Relaxed structures: Mo2N

A uniaxial stress strained Mo2N along [100]. Positive strain is tensile. The atoms and the rest of the lattice relaxed, so that the only stress is the imposed one.

Mo2N (I41/amd), -0.75% uniaxial strain along [100], relaxed in PBEsol (Quantum ESPRESSO):
{"group": "Imma", "cell": {"a": 4.179, "b": 4.211, "c": 7.976}, "sites": [["Mo", "4e", 0, 0.25, 0.1157], ["Mo", "4e", 0, 0.25, 0.6359], ["N", "4e", 0, 0.25, 0.3759]]}

Mo2N (I41/amd), +0.75% uniaxial strain along [100], relaxed in PBEsol (Quantum ESPRESSO):
{"group": "Imma", "cell": {"a": 4.19, "b": 4.242, "c": 7.979}, "sites": [["Mo", "4e", 0, 0.25, 0.1081], ["Mo", "4e", 0, 0.25, 0.6282], ["N", "4e", 0, 0.25, 0.3674]]}

Mo2N (I41/amd), +1.5% uniaxial strain along [100], relaxed in PBEsol (Quantum ESPRESSO):
{"group": "Imma", "cell": {"a": 4.203, "b": 4.274, "c": 7.897}, "sites": [["Mo", "4e", 0, 0.25, 0.1113], ["Mo", "4e", 0, 0.25, 0.6344], ["N", "4e", 0, 0.25, 0.3726]]}

Mo2N (I41/amd), +1.5% uniaxial strain along [100], other dimensions held, relaxed in PBEsol (Quantum ESPRESSO):
{"group": "Imma", "cell": {"a": 4.211, "b": 4.274, "c": 7.947}, "sites": [["Mo", "4e", 0, 0.25, 0.1094], ["Mo", "4e", 0, 0.25, 0.6306], ["N", "4e", 0, 0.25, 0.3695]]}
